Relaxed structures: Ga4As3Sb

Biaxial strain was applied to Ga4As3Sb in the (0001) plane. Positive strain is tensile. Indices refer to the conventional cell of the ordered crystal (R3m). On the cubic axes of the simpler crystal in which As and Sb aren't told apart, (0001) is of the type {111}. The atoms and the rest of the lattice relaxed, so that the only stress is the imposed one.

Ga4As3Sb (R3m), relaxed in LDA (SIESTA):
{"group": "R3m", "cell": {"a": 4.072, "c": 39.925}, "sites": [["As", "3a", 0, 0, 0.0649], ["As", "3a", 0, 0, 0.5601], ["As", "3a", 0, 0, 0.8125], ["Ga", "3a", 0, 0, 0.0039], ["Ga", "3a", 0, 0, 0.2464], ["Ga", "3a", 0, 0, 0.4987], ["Ga", "3a", 0, 0, 0.7511], ["Sb", "3a", 0, 0, 0.3122]]}

Ga4As3Sb (R3m), -0.8% biaxial strain in the (0001) plane, relaxed in r2SCAN (VASP):
{"group": "R3m", "cell": {"a": 4.06, "c": 40.273}, "sites": [["As", "3a", 0, 0, 0.0648], ["As", "3a", 0, 0, 0.5599], ["As", "3a", 0, 0, 0.8124], ["Ga", "3a", 0, 0, 0.0041], ["Ga", "3a", 0, 0, 0.2464], ["Ga", "3a", 0, 0, 0.4989], ["Ga", "3a", 0, 0, 0.7513], ["Sb", "3a", 0, 0, 0.3121]]}

Ga4As3Sb (R3m), -0.8% biaxial strain in the (0001) plane, relaxed in PBEsol (VASP):
{"group": "R3m", "cell": {"a": 4.053, "c": 40.221}, "sites": [["As", "3a", 0, 0, 0.1876], ["As", "3a", 0, 0, 0.4401], ["As", "3a", 0, 0, 0.9351], ["Ga", "3a", 0, 0, 0.2487], ["Ga", "3a", 0, 0, 0.5011], ["Ga", "3a", 0, 0, 0.7536], ["Ga", "3a", 0, 0, 0.9958], ["Sb", "3a", 0, 0, 0.688]]}

Ga4As3Sb (R3m), -0.8% biaxial strain in the (0001) plane, relaxed in LDA (SIESTA):
{"group": "R3m", "cell": {"a": 4.04, "c": 40.077}, "sites": [["As", "3a", 0, 0, 0.0648], ["As", "3a", 0, 0, 0.56], ["As", "3a", 0, 0, 0.8124], ["Ga", "3a", 0, 0, 0.0041], ["Ga", "3a", 0, 0, 0.2465], ["Ga", "3a", 0, 0, 0.4989], ["Ga", "3a", 0, 0, 0.7513], ["Sb", "3a", 0, 0, 0.312]]}

Ga4As3Sb (R3m), -1.6% biaxial strain in the (0001) plane, relaxed in r2SCAN (VASP):
{"group": "R3m", "cell": {"a": 4.027, "c": 40.406}, "sites": [["As", "3a", 0, 0, 0.1878], ["As", "3a", 0, 0, 0.4402], ["As", "3a", 0, 0, 0.9352], ["Ga", "3a", 0, 0, 0.2486], ["Ga", "3a", 0, 0, 0.5011], ["Ga", "3a", 0, 0, 0.7534], ["Ga", "3a", 0, 0, 0.9956], ["Sb", "3a", 0, 0, 0.688]]}

Ga4As3Sb (R3m), -1.6% biaxial strain in the (0001) plane, relaxed in PBEsol (VASP):
{"group": "R3m", "cell": {"a": 4.02, "c": 40.377}, "sites": [["As", "3a", 0, 0, 0.1878], ["As", "3a", 0, 0, 0.4402], ["As", "3a", 0, 0, 0.9352], ["Ga", "3a", 0, 0, 0.2486], ["Ga", "3a", 0, 0, 0.501], ["Ga", "3a", 0, 0, 0.7535], ["Ga", "3a", 0, 0, 0.9956], ["Sb", "3a", 0, 0, 0.6882]]}

Ga4As3Sb (R3m), -1.6% biaxial strain in the (0001) plane, relaxed in LDA (SIESTA):
{"group": "R3m", "cell": {"a": 4.008, "c": 40.236}, "sites": [["As", "3a", 0, 0, 0.0647], ["As", "3a", 0, 0, 0.5598], ["As", "3a", 0, 0, 0.8122], ["Ga", "3a", 0, 0, 0.0043], ["Ga", "3a", 0, 0, 0.2467], ["Ga", "3a", 0, 0, 0.499], ["Ga", "3a", 0, 0, 0.7514], ["Sb", "3a", 0, 0, 0.3118]]}

Ga4As3Sb (R3m), -2.4% biaxial strain in the (0001) plane, relaxed in r2SCAN (VASP):
{"group": "R3m", "cell": {"a": 3.994, "c": 40.55}, "sites": [["As", "3a", 0, 0, 0.0647], ["As", "3a", 0, 0, 0.5596], ["As", "3a", 0, 0, 0.8121], ["Ga", "3a", 0, 0, 0.0045], ["Ga", "3a", 0, 0, 0.2467], ["Ga", "3a", 0, 0, 0.4991], ["Ga", "3a", 0, 0, 0.7516], ["Sb", "3a", 0, 0, 0.3118]]}

Ga4As3Sb (R3m), -2.4% biaxial strain in the (0001) plane, relaxed in PBEsol (VASP):
{"group": "R3m", "cell": {"a": 3.988, "c": 40.54}, "sites": [["As", "3a", 0, 0, 0.0647], ["As", "3a", 0, 0, 0.5596], ["As", "3a", 0, 0, 0.8121], ["Ga", "3a", 0, 0, 0.0046], ["Ga", "3a", 0, 0, 0.2467], ["Ga", "3a", 0, 0, 0.4991], ["Ga", "3a", 0, 0, 0.7516], ["Sb", "3a", 0, 0, 0.3116]]}

Ga4As3Sb (R3m), -2.4% biaxial strain in the (0001) plane, relaxed in LDA (SIESTA):
{"group": "R3m", "cell": {"a": 3.975, "c": 40.4}, "sites": [["As", "3a", 0, 0, 0.1879], ["As", "3a", 0, 0, 0.4403], ["As", "3a", 0, 0, 0.9354], ["Ga", "3a", 0, 0, 0.2484], ["Ga", "3a", 0, 0, 0.5009], ["Ga", "3a", 0, 0, 0.7532], ["Ga", "3a", 0, 0, 0.9955], ["Sb", "3a", 0, 0, 0.6884]]}

Ga4As3Sb (R3m), -2.4% biaxial strain in the (0001) plane, other dimensions held, relaxed in r2SCAN (VASP):
{"group": "R3m", "cell": {"a": 3.994, "c": 40.146}, "sites": [["As", "3a", 0, 0, 0.0648], ["As", "3a", 0, 0, 0.5597], ["As", "3a", 0, 0, 0.8122], ["Ga", "3a", 0, 0, 0.0044], ["Ga", "3a", 0, 0, 0.2466], ["Ga", "3a", 0, 0, 0.499], ["Ga", "3a", 0, 0, 0.7515], ["Sb", "3a", 0, 0, 0.3118]]}

Ga4As3Sb (R3m), -2.4% biaxial strain in the (0001) plane, other dimensions held, relaxed in PBEsol (VASP):
{"group": "R3m", "cell": {"a": 3.988, "c": 40.069}, "sites": [["As", "3a", 0, 0, 0.0648], ["As", "3a", 0, 0, 0.5598], ["As", "3a", 0, 0, 0.8123], ["Ga", "3a", 0, 0, 0.0045], ["Ga", "3a", 0, 0, 0.2465], ["Ga", "3a", 0, 0, 0.499], ["Ga", "3a", 0, 0, 0.7515], ["Sb", "3a", 0, 0, 0.3117]]}

Ga4As3Sb (R3m), -2.4% biaxial strain in the (0001) plane, other dimensions held, relaxed in LDA (SIESTA):
{"group": "R3m", "cell": {"a": 3.975, "c": 39.918}, "sites": [["As", "3a", 0, 0, 0.1877], ["As", "3a", 0, 0, 0.4402], ["As", "3a", 0, 0, 0.9352], ["Ga", "3a", 0, 0, 0.2486], ["Ga", "3a", 0, 0, 0.501], ["Ga", "3a", 0, 0, 0.7533], ["Ga", "3a", 0, 0, 0.9957], ["Sb", "3a", 0, 0, 0.6883]]}
